Relaxed structures: CuCrSe2

The amount of Co in CuCrSe2 was varied, by putting it in place of one Cu atom in cells of 28 and 16 atoms. In each cell the atoms and the lattice relaxed.

CuCrSe2 (R3m), spin-polarized, relaxed in r2SCAN (VASP):
{"group": "R3m", "cell": {"a": 3.724, "c": 19.071}, "sites": [["Cr", "3a", 0, 0, 0.0007], ["Cu", "3a", 0, 0, 0.8573], ["Se", "3a", 0, 0, 0.2544], ["Se", "3a", 0, 0, 0.7356]]}

Co substituting for Cu in CuCrSe2 (R3m), 14.3% Co, spin-polarized, relaxed in r2SCAN (VASP):
{"group": "R3", "cell": {"a": 9.866, "c": 19.036}, "sites": [["Co", "3a", 0, 0, 0.1481], ["Cr", "3a", 0, 0, 0.286], ["Cr", "9b", 0.0477, 0.8098, 0.9532], ["Cr", "9b", 0.1425, 0.4285, 0.2863], ["Cu", "9b", 0.0456, 0.809, 0.8097], ["Cu", "9b", 0.1436, 0.43, 0.1429], ["Se", "3a", 0, 0, 0.0224], ["Se", "3a", 0, 0, 0.5401], ["Se", "9b", 0.0473, 0.8094, 0.6878], ["Se", "9b", 0.0477, 0.8092, 0.2056], ["Se", "9b", 0.1426, 0.4289, 0.54], ["Se", "9b", 0.1433, 0.4294, 0.021]]}

Co substituting for Cu in CuCrSe2 (R3m), 14.3% Co, spin-polarized, relaxed in PBEsol (VASP):
{"group": "R3", "cell": {"a": 9.751, "c": 18.672}, "sites": [["Co", "3a", 0, 0, 0.4363], ["Cr", "3a", 0, 0, 0.5703], ["Cr", "9b", 0.0479, 0.8118, 0.2392], ["Cr", "9b", 0.1422, 0.4286, 0.5713], ["Cu", "9b", 0.0478, 0.809, 0.0963], ["Cu", "9b", 0.1427, 0.4281, 0.4294], ["Se", "3a", 0, 0, 0.3108], ["Se", "3a", 0, 0, 0.8253], ["Se", "9b", 0.047, 0.8088, 0.9727], ["Se", "9b", 0.047, 0.8118, 0.4903], ["Se", "9b", 0.1435, 0.43, 0.3059], ["Se", "9b", 0.144, 0.4293, 0.826]]}
